Trigonal W3VC2N2 from first principles

W3VC2N2 was derived from Ti3VC2N2 (R-3m; itself made from TiN by substitution) by replacing Ti by W.

The geometry is from r2SCAN (our DFT code, 500 eV cutoff) under symmetry constraints. Single-point runs followed with the hybrid HSE06 (our DFT code). Values from PBEsol (our DFT code) follow a separate relaxation.

Computing times, on virtual CPUs of a shared AMD EPYC server
Method | k-points | One run
r2SCAN (our DFT code) | 14×14×14 | 1.7 min on 1 CPU
r2SCAN (VASP) | 14×14×14 | not given
PBEsol (our DFT code) | 14×14×14 | 81 s on 1 CPU
SCAN (VASP) | 14×14×14 | not given
MS-B86bl (VASP) | 14×14×14 | not given
HSE06 (our DFT code) | 11×11×11 | 50 s on 12 CPUs
HISS (our DFT code) | 11×11×11 | 61 s on 12 CPUs
PBEsol+DMFT (w2dynamics) | 12×12×12 | not given
One run is the wall time to compute the 8-atom cell from scratch, at fixed geometry with those k-points, plus any analysis of its bands, orbitals and charges, which differs between methods. DMFT's k-points and times are for primitive cells, which can have fewer atoms, and one run covers its bands and all the iterations of its loop.

A machine-learned potential finds that this structure, once disturbed, distorts and gains at least 83 meV per atom. The formation energy's elemental references include diamond-cubic C. HSE06 tends to make a metal's bands too wide and its moments too large, so a GGA is often nearer to measurement. The density of states is a broadened average over interpolated bands, and can be 20% or more from the value at the Fermi level itself.

The crystal is trigonal (R-3m). Its primitive cell in fractional coordinates:
a, b, c = 3.036, 3.036, 10.087 Å; α, β, γ = 90°, 98.66°, 120°
C 0.2468 0.1234 0.3702
C 0.7532 0.8766 0.6298
N 0.7425 0.3712 0.1137
N 0.2575 0.6288 0.8863
W 0.497 0.7485 0.2455
W 0 0.5 0.5
W 0.503 0.2515 0.7545
V 0 0 0

At 0 K, PBEsol finds no imaginary vibration at the zone centre, though the machine-learned potential PET-OMat-S finds it unstable, with imaginary vibration at the zone centre (down to 134i cm⁻¹).

Property | Method and value
Formation energy (eV/atom) | r2SCAN gives −0.103, PBEsol gives −0.176
Volume per atom (Å³) | r2SCAN gives 9.92, PBEsol gives 9.76
Bulk modulus (GPa) | PBEsol gives 371
Density of states at E_F (states/eV per atom) | r2SCAN gives 0.60, HSE06 gives 0.48, PBEsol gives 0.60
Shear modulus (GPa) | PBEsol gives 140
Debye temperature from elasticity (K) | PBEsol gives 495

It has no band gap in r2SCAN, and the states at the Fermi level are mainly W d and V d. It has none in HSE06 or HISS either. Dynamical mean-field theory (PBEsol+DMFT in w2dynamics; U = 5.8 eV and J = 0.64 eV on V d; a static U of 6 eV on N p) describes the paramagnet at 600 K. Such results depend on U and J, and some true Mott insulators stay metals. The paramagnet is a metal whose quasiparticles are damped, so its mass enhancement is rough. It has a mass enhancement of 1.7 and unscreened d moments of up to 1.1 μB.